Zn2Ag2AlAs (P4mm)

Zn2Ag2AlAs was built from Ir2Pd2AlAs (P4mm; itself made from PdNiGe by substitution) by replacing Pd by Ag, then replacing Ir by Zn.

How was it computed?
We optimised the atoms and lattice with plane-wave PBEsol in VASP, keeping the symmetry. For comparison we relaxed it with the machine-learned potential PET-OMAD-S.

Computing times, on virtual CPUs of a shared server
Method | k-points | One run
PBEsol (VASP) | 9×9×6 | 70 s on 1 CPU
PET-OMAD-S | n/a | under 1 s on 1 CPU
One run is the wall time to compute the 6-atom cell from scratch, at fixed geometry with those k-points, plus any analysis of its bands, orbitals and charges, which differs between methods.

A machine-learned potential finds that this structure, once disturbed, distorts and gains at least 37 meV per atom. The density of states is a broadened average over interpolated bands, and can be 20% or more from the value at the Fermi level itself.

Where are the atoms?
data_Zn2Ag2AlAs
_symmetry_space_group_name_H-M 'P4mm'
_symmetry_Int_Tables_number 99
_cell_length_a 4.011
_cell_length_b 4.011
_cell_length_c 6.317
_cell_angle_alpha 90
_cell_angle_beta 90
_cell_angle_gamma 90
loop_
_atom_site_label
_atom_site_fract_x
_atom_site_fract_y
_atom_site_fract_z
Al1 0.5 0.5 0.2974
As1 0 0 0.703
Ag1 0.5 0.5 0.7069
Ag2 0 0 0.2915
Zn1 0 0.5 0.0006

What does the calculation predict?
Property | Method and value
Formation energy (eV/atom) | PBEsol gives 0.076, PET-OMAD-S gives 0.088
Volume per atom (Å³) | PBEsol gives 16.94, PET-OMAD-S gives 16.87
Density of states at E_F (states/eV per atom) | PBEsol gives 0.26

It has no band gap in PBEsol.

What is known of its stability?
At 0 K, PET-OMAD-S finds it unstable against strain. In PBEsol it is unstable against its elements.